Crystal record: TiTa2S2Se4 (P3m1)

TiTa2S2Se4 was derived from HfTa2S2Se4 (P3m1) by replacing Hf by Ti.

How was it computed?
r2SCAN+D3(BJ): meta-GGA DFT (VASP), gave the structure
rev-vdW-DF2: plane-wave DFT (VASP), relaxed for itself

Computing times, on virtual CPUs of a shared Intel Xeon server
Method | k-points | One run
r2SCAN+D3(BJ) (VASP) | 11×11×2 | not given
r2SCAN+D3(BJ) (GPAW) | 11×11×2 | 2.2 min on 8 CPUs
rev-vdW-DF2 (VASP) | 11×11×2 | not given
TM (VASP) | 11×11×2 | not given
r2SCAN+rVV10 (VASP) | 11×11×2 | not given
One run is the wall time to compute the 9-atom cell from scratch, at fixed geometry with those k-points, plus any analysis of its bands, orbitals and charges, which differs between methods.

A machine-learned potential finds that this structure, once disturbed, distorts and gains at least 13 meV per atom. The formation energy's elemental references include the S8 molecule. The density of states is a broadened average over interpolated bands, and can be 20% or more from the value at the Fermi level itself.

Where are the atoms?
The crystal is trigonal (P3m1). Its primitive cell in extended XYZ format, in Å:
9
Lattice="-1.707 2.9566 0 -1.707 -2.9566 0 0 0 19.4072" pbc="T T T"
S -1.707 -0.986 1.497
S -1.707 -0.986 17.954
Se 0 0 11.56
Se 0 0 14.906
Se -1.707 -0.986 5.042
Se -1.707 -0.986 8.389
Ti 0 0 0.025
Ta 0 0 6.712
Ta -1.707 -0.986 13.237

What does the calculation predict?
Property | r2SCAN+D3(BJ) | rev-vdW-DF2
Formation energy (eV/atom) | −1.070 | −0.966
Volume per atom (Å³) | 21.77 | 21.62
Density of states at E_F (states/eV per atom) | 0.69 | 0.76

It has no band gap in r2SCAN+D3(BJ), and the states at the Fermi level are mainly Ta d and Ti d.